Computed properties of KAg4In6 (P-6m2)

KAg4In6 was modelled from KAu4In6 (P-6m2) by replacing Au by Ag.

The geometry is from r2SCAN (VASP, 500 eV cutoff) under symmetry constraints. Values from PBEsol (VASP), the machine-learned potential PET-OMAD-S and LAK (VASP) follow a separate relaxation.

Computing times, on virtual CPUs of a shared AMD EPYC server
Method | k-points | One run
r2SCAN (VASP) | 4×4×7 | not given
r2SCAN (GPAW) | 4×4×7 | 3 min on 8 CPUs
PBEsol (VASP) | 4×4×7 | not given
LAK (VASP) | 4×4×7 | not given
PET-OMAD-S | n/a | under 1 s on 1 CPU
One run is the wall time to compute the 11-atom cell from scratch, at fixed geometry with those k-points, plus any analysis of its bands, orbitals and charges, which differs between methods.

The density of states is a broadened average over interpolated bands, and can be 20% or more from the value at the Fermi level itself.

The crystal is hexagonal (P-6m2). Its primitive cell in POSCAR format:
KAg4In6
1.0
8.1772 0 0
-4.0886 7.0817 0
0 0 4.5427
K In Ag
1 6 4
Direct
0 0 0
0.9291 0.4646 0
0.1992 0.8008 0.5
0.5354 0.0709 0
0.5354 0.4646 0
0.1992 0.3984 0.5
0.6016 0.8008 0.5
0.4175 0.2087 0.5
0.7913 0.2087 0.5
0.7913 0.5825 0.5
0.3333 0.6667 0

Property | Method and value
Formation energy (eV/atom) | r2SCAN gives −0.120, PBEsol gives −0.098, PET-OMAD-S gives −0.099, LAK gives −0.095
Volume per atom (Å³) | r2SCAN gives 23.91, PBEsol gives 23.20, PET-OMAD-S gives 23.13, LAK gives 26.55
Bulk modulus (GPa) | PET-OMAD-S gives 52
Density of states within 0.4 eV of E_F (states/eV per atom) | r2SCAN gives 0.30, PBEsol gives 0.32, LAK gives 0.31
Shear modulus (GPa) | PET-OMAD-S gives 20
Debye temperature from elasticity (K) | PET-OMAD-S gives 189
Highest phonon at Γ (cm⁻¹) | PET-OMAD-S gives 150

It has no band gap in r2SCAN.

At 0 K, local-orbital LDA in the program SIESTA finds no imaginary vibration at the zone centre.